Relaxed structures: BiSCl

One point defect at a time was put into BiSCl: S vacancy; S-on-Cl antisite; S interstitial. The perfect cell has 24 atoms. Its lattice was held, and the atoms relaxed.

A neutral S vacancy in BiSCl (Pnma), 24-atom cell, relaxed in PBE+D3(BJ) (Quantum ESPRESSO):
23
Lattice="0 -7.975 0 7.78 -3.9875 0 0 3.9875 9.748" pbc="T T T"
S 6.456 -11.025 0.484
S 6.305 -7.01 0.511
Bi 1.062 -2.647 1.022
Bi 1.106 -6.728 1.47
Cl 3.796 -8.983 1.729
Cl 3.73 -5.041 1.851
Cl 7.64 -4.943 3.001
Cl 7.738 -9.096 3.141
Bi 5.007 -7.009 3.566
Bi 4.972 -2.98 3.554
S 2.522 -7.078 4.334
S 2.476 -2.958 4.335
S 5.231 -4.997 5.37
S 5.314 -1.035 5.417
Bi 2.714 -5.013 6.119
Bi 2.79 -1.057 6.239
Cl 0.156 0.875 6.636
Cl 0.178 -2.946 6.712
Cl 3.778 -3.157 7.971
Cl 3.865 1.114 7.961
Bi 6.621 -5.047 8.397
Bi 7.104 -1.107 8.595
S 1.339 -0.909 9.258

A neutral S-on-Cl antisite in BiSCl (Pnma), 24-atom cell, spin-polarized, relaxed in PBE+D3(BJ) (Quantum ESPRESSO):
24
Lattice="0 -7.975 0 7.78 -3.9875 0 0 3.9875 9.748" pbc="T T T"
S 6.381 -10.966 0.518
S 6.375 -6.978 0.534
Bi 1.061 -6.978 1.274
Bi 1.106 -2.991 1.328
Cl 3.769 -8.968 1.819
Cl 3.769 -4.988 1.819
Cl 7.686 -8.979 3.075
Cl 7.686 -4.977 3.075
Bi 5 -2.991 3.497
Bi 5.038 -6.978 3.552
S 2.523 -6.978 4.36
S 2.501 -2.991 4.354
S 5.298 -4.965 5.365
S 5.298 -1.017 5.365
Bi 2.767 -4.986 6.18
Bi 2.767 -0.996 6.18
Cl 0.118 -2.991 6.72
S 0.211 0.997 6.885
Cl 4.009 -2.991 7.943
Cl 4.006 0.997 7.905
Bi 6.627 -4.936 8.394
Bi 6.627 -1.045 8.394
S 1.368 -0.96 9.218
S 1.368 2.954 9.218

A neutral S interstitial in BiSCl (Pnma), 24-atom cell, relaxed in PBE+D3(BJ) (Quantum ESPRESSO):
25
Lattice="0 -7.975 0 7.78 -3.9875 0 0 3.9875 9.748" pbc="T T T"
S 6.334 -10.984 0.52
S 6.378 -7.009 0.457
Bi 1.127 -2.995 1.278
Bi 1.085 -6.979 1.358
Cl 3.658 -8.943 1.663
Cl 3.695 -4.995 1.735
Cl 7.628 -5.174 2.937
Cl 7.585 -8.926 3.058
Bi 4.855 -7.001 3.323
Bi 5.07 -2.82 3.472
S 2.392 -7.007 4.342
S 2.592 -3.085 4.347
S 5.229 -0.885 5.262
S 6.224 -3.978 5.506
S 5.096 -5.647 5.621
Bi 2.591 -4.973 6.219
Bi 2.753 -1.02 6.175
Cl 0.136 -3.061 6.663
Cl 0.518 1.159 7.018
Cl 3.931 -3.044 7.886
Cl 3.891 0.734 8.094
Bi 6.601 -0.978 8.423
Bi 6.623 -5.034 8.473
S 1.327 -1.094 9.234
S 1.321 3.058 9.287
